Relaxed structures: Cu4PdNiSn2

Biaxial strain was applied to Cu4PdNiSn2 in the (001) plane. Positive strain is tensile. Indices refer to the conventional cell of the ordered crystal (Pmm2). The atoms and the rest of the lattice relaxed, so that the only stress is the imposed one.

Cu4PdNiSn2 (Pmm2), relaxed in r2SCAN (VASP):
{"group": "Pmm2", "cell": {"a": 4.337, "b": 5.411, "c": 4.806}, "sites": [["Cu", "2g", 0, 0.2397, 0.1512], ["Cu", "2h", 0.5, 0.2368, 0.8557], ["Ni", "1c", 0.5, 0, 0.3397], ["Pd", "1b", 0, 0.5, 0.6717], ["Sn", "1a", 0, 0, 0.6463], ["Sn", "1d", 0.5, 0.5, 0.3287]]}

Cu4PdNiSn2 (Pmm2), -1% biaxial strain in the (001) plane, relaxed in PBEsol (VASP):
{"group": "Pmm2", "cell": {"a": 4.271, "b": 5.341, "c": 4.836}, "sites": [["Cu", "2g", 0, 0.241, 0.15], ["Cu", "2h", 0.5, 0.2381, 0.8569], ["Ni", "1c", 0.5, 0, 0.3364], ["Pd", "1b", 0, 0.5, 0.6749], ["Sn", "1a", 0, 0, 0.6439], ["Sn", "1d", 0.5, 0.5, 0.331]]}

Cu4PdNiSn2 (Pmm2), -1% biaxial strain in the (001) plane, relaxed in r2SCAN (VASP):
{"group": "Pmm2", "cell": {"a": 4.294, "b": 5.356, "c": 4.865}, "sites": [["Cu", "2g", 0, 0.2399, 0.149], ["Cu", "2h", 0.5, 0.2373, 0.8585], ["Ni", "1c", 0.5, 0, 0.3399], ["Pd", "1b", 0, 0.5, 0.672], ["Sn", "1a", 0, 0, 0.6434], ["Sn", "1d", 0.5, 0.5, 0.3296]]}

Cu4PdNiSn2 (Pmm2), -2% biaxial strain in the (001) plane, relaxed in PBEsol (VASP):
{"group": "Pmm2", "cell": {"a": 4.228, "b": 5.287, "c": 4.899}, "sites": [["Cu", "2g", 0, 0.2412, 0.1479], ["Cu", "2h", 0.5, 0.2388, 0.8598], ["Ni", "1c", 0.5, 0, 0.3355], ["Pd", "1b", 0, 0.5, 0.6758], ["Sn", "1a", 0, 0, 0.6408], ["Sn", "1d", 0.5, 0.5, 0.3325]]}

Cu4PdNiSn2 (Pmm2), -2% biaxial strain in the (001) plane, relaxed in r2SCAN (VASP):
{"group": "Pmm2", "cell": {"a": 4.25, "b": 5.302, "c": 4.926}, "sites": [["Cu", "2g", 0, 0.2404, 0.1469], ["Cu", "2h", 0.5, 0.2379, 0.861], ["Ni", "1c", 0.5, 0, 0.3396], ["Pd", "1b", 0, 0.5, 0.6729], ["Sn", "1a", 0, 0, 0.6407], ["Sn", "1d", 0.5, 0.5, 0.331]]}

Cu4PdNiSn2 (Pmm2), -3% biaxial strain in the (001) plane, relaxed in PBEsol (VASP) (doubtful):
{"group": "Pmm2", "cell": {"a": 4.185, "b": 5.233, "c": 4.973}, "sites": [["Cu", "2g", 0, 0.2413, 0.1454], ["Cu", "2h", 0.5, 0.2396, 0.8632], ["Ni", "1c", 0.5, 0, 0.3331], ["Pd", "1b", 0, 0.5, 0.6775], ["Sn", "1a", 0, 0, 0.637], ["Sn", "1d", 0.5, 0.5, 0.335]]}

Cu4PdNiSn2 (Pmm2), -3% biaxial strain in the (001) plane, relaxed in r2SCAN (VASP):
{"group": "Pmm2", "cell": {"a": 4.207, "b": 5.248, "c": 5.001}, "sites": [["Cu", "2g", 0, 0.2408, 0.1445], ["Cu", "2h", 0.5, 0.2389, 0.8647], ["Ni", "1c", 0.5, 0, 0.3375], ["Pd", "1b", 0, 0.5, 0.6738], ["Sn", "1a", 0, 0, 0.6372], ["Sn", "1d", 0.5, 0.5, 0.3331]]}

Cu4PdNiSn2 (Pmm2), -3% biaxial strain in the (001) plane, other dimensions held, relaxed in PBEsol (VASP):
{"group": "Pmm2", "cell": {"a": 4.185, "b": 5.233, "c": 4.778}, "sites": [["Cu", "2g", 0, 0.2413, 0.15], ["Cu", "2h", 0.5, 0.2389, 0.8569], ["Ni", "1c", 0.5, 0, 0.3368], ["Pd", "1b", 0, 0.5, 0.6746], ["Sn", "1a", 0, 0, 0.6441], ["Sn", "1d", 0.5, 0.5, 0.3306]]}

Cu4PdNiSn2 (Pmm2), -3% biaxial strain in the (001) plane, other dimensions held, relaxed in r2SCAN (VASP):
{"group": "Pmm2", "cell": {"a": 4.207, "b": 5.248, "c": 4.806}, "sites": [["Cu", "2g", 0, 0.2408, 0.1493], ["Cu", "2h", 0.5, 0.2383, 0.8582], ["Ni", "1c", 0.5, 0, 0.3397], ["Pd", "1b", 0, 0.5, 0.672], ["Sn", "1a", 0, 0, 0.6436], ["Sn", "1d", 0.5, 0.5, 0.3297]]}
